Relaxed structures: La4BiSb3

One point defect at a time was put into La4BiSb3: La vacancy (next to 2 Bi and 4 Sb); La vacancy (next to 6 Sb); Bi-on-Sb antisite. The perfect cell has 32 atoms. Its lattice was held, and the atoms relaxed.

La4BiSb3 (Pm-3m), relaxed in r2SCAN:
{"group": "Pm-3m", "cell": {"a": 6.586}, "sites": [["Bi", "1b", 0.5, 0.5, 0.5], ["La", "1a", 0, 0, 0], ["La", "3c", 0, 0.5, 0.5], ["Sb", "3d", 0, 0, 0.5]]}

A neutral La vacancy (next to 2 Bi and 4 Sb) in La4BiSb3 (Pm-3m), 32-atom cell, relaxed in r2SCAN:
{"group": "I4/mmm", "cell": {"a": 13.172, "c": 13.172}, "sites": [["Bi", "4d", 0, 0.5, 0.25], ["Bi", "4e", 0, 0, 0.2523], ["La", "2a", 0, 0, 0], ["La", "4c", 0, 0.5, 0], ["La", "8h", 0.2491, 0.2491, 0.5], ["La", "16n", 0, 0.2493, 0.2512], ["Sb", "8f", 0.25, 0.25, 0.25], ["Sb", "8i", 0, 0.2494, 0], ["Sb", "8j", 0, 0.2545, 0.5]]}

A neutral La vacancy (next to 2 Bi and 4 Sb) in La4BiSb3 (Pm-3m), 32-atom cell, relaxed in PBE:
{"group": "I4/mmm", "cell": {"a": 13.154, "c": 13.154}, "sites": [["Bi", "4d", 0, 0.5, 0.25], ["Bi", "4e", 0, 0, 0.2543], ["La", "2a", 0, 0, 0], ["La", "4c", 0, 0.5, 0], ["La", "8h", 0.2492, 0.2492, 0.5], ["La", "16n", 0, 0.2493, 0.251], ["Sb", "8f", 0.25, 0.25, 0.25], ["Sb", "8i", 0, 0.2494, 0], ["Sb", "8j", 0, 0.2541, 0.5]]}

A neutral La vacancy (next to 6 Sb) in La4BiSb3 (Pm-3m), 32-atom cell, relaxed in r2SCAN:
{"group": "Im-3m", "cell": {"a": 13.172}, "sites": [["Bi", "8c", 0.25, 0.25, 0.25], ["La", "6b", 0, 0, 0.5], ["La", "24h", 0, 0.2489, 0.2489], ["Sb", "12d", 0, 0.25, 0.5], ["Sb", "12e", 0, 0, 0.2541]]}

A neutral La vacancy (next to 6 Sb) in La4BiSb3 (Pm-3m), 32-atom cell, relaxed in PBE:
{"group": "Im-3m", "cell": {"a": 13.154}, "sites": [["Bi", "8c", 0.25, 0.25, 0.25], ["La", "6b", 0, 0, 0.5], ["La", "24h", 0, 0.249, 0.249], ["Sb", "12d", 0, 0.25, 0.5], ["Sb", "12e", 0, 0, 0.2538]]}

A neutral Bi-on-Sb antisite in La4BiSb3 (Pm-3m), 32-atom cell, relaxed in r2SCAN:
{"group": "I4/mmm", "cell": {"a": 13.172, "c": 13.172}, "sites": [["Bi", "2a", 0, 0, 0], ["Bi", "8h", 0.2499, 0.2499, 0.5], ["La", "4d", 0, 0.5, 0.25], ["La", "4e", 0, 0, 0.2518], ["La", "8f", 0.25, 0.25, 0.25], ["La", "8i", 0, 0.2519, 0], ["La", "8j", 0, 0.25, 0.5], ["Sb", "2b", 0, 0, 0.5], ["Sb", "4c", 0, 0.5, 0], ["Sb", "16n", 0, 0.2501, 0.2501]]}

A neutral Bi-on-Sb antisite in La4BiSb3 (Pm-3m), 32-atom cell, relaxed in PBE:
{"group": "I4/mmm", "cell": {"a": 13.154, "c": 13.154}, "sites": [["Bi", "2a", 0, 0, 0], ["Bi", "8h", 0.2499, 0.2499, 0.5], ["La", "4d", 0, 0.5, 0.25], ["La", "4e", 0, 0, 0.2521], ["La", "8f", 0.25, 0.25, 0.25], ["La", "8i", 0, 0.2521, 0], ["La", "8j", 0, 0.25, 0.5], ["Sb", "2b", 0, 0, 0.5], ["Sb", "4c", 0, 0.5, 0], ["Sb", "16n", 0, 0.2501, 0.2501]]}
